Relaxed structures: Nd2Ir2O7

Biaxial strain was applied to Nd2Ir2O7 in the (001) plane. Positive strain is tensile. Indices refer to the conventional cell of the ordered crystal (Fd-3m). The atoms and the rest of the lattice relaxed, so that the only stress is the imposed one.

Nd2Ir2O7 (Fd-3m), spin-polarized, relaxed in PBE (VASP):
{"group": "Fd-3m", "origin": 2, "cell": {"a": 10.412}, "sites": [["Ir", "16c", 0, 0, 0], ["Nd", "16d", 0, 0, 0.5], ["O", "8b", 0.125, 0.125, 0.625], ["O", "48f", 0.0833, 0.375, 0.375]]}

Nd2Ir2O7 (Fd-3m), +1.5% biaxial strain in the (001) plane, spin-polarized, relaxed in PBE (VASP):
{"group": "I4_1/amd", "origin": 2, "cell": {"a": 7.471, "c": 10.257}, "sites": [["Ir", "8d", 0, 0, 0.5], ["Nd", "8c", 0, 0, 0], ["O", "4a", 0, 0.25, 0.875], ["O", "8e", 0, 0.25, 0.1675], ["O", "16g", 0.2077, 0.0423, 0.375]]}

Nd2Ir2O7 (Fd-3m), +3% biaxial strain in the (001) plane, spin-polarized, relaxed in PBE (VASP):
{"group": "I4_1/amd", "origin": 2, "cell": {"a": 7.581, "c": 10.107}, "sites": [["Ir", "8d", 0, 0, 0.5], ["Nd", "8c", 0, 0, 0], ["O", "4a", 0, 0.25, 0.875], ["O", "8e", 0, 0.25, 0.1682], ["O", "16g", 0.2069, 0.0431, 0.375]]}

Nd2Ir2O7 (Fd-3m), +4.5% biaxial strain in the (001) plane, spin-polarized, relaxed in PBE (VASP):
{"group": "I4_1/amd", "origin": 2, "cell": {"a": 7.692, "c": 9.97}, "sites": [["Ir", "8d", 0, 0, 0.5], ["Nd", "8c", 0, 0, 0], ["O", "4a", 0, 0.25, 0.875], ["O", "8e", 0, 0.25, 0.1688], ["O", "16g", 0.2059, 0.0441, 0.375]]}

Nd2Ir2O7 (Fd-3m), +4.5% biaxial strain in the (001) plane, other dimensions held, spin-polarized, relaxed in PBE (VASP):
{"group": "I4_1/amd", "origin": 2, "cell": {"a": 7.692, "c": 10.409}, "sites": [["Ir", "8d", 0, 0, 0.5], ["Nd", "8c", 0, 0, 0], ["O", "4a", 0, 0.25, 0.875], ["O", "8e", 0, 0.25, 0.1691], ["O", "16g", 0.2045, 0.0455, 0.375]]}
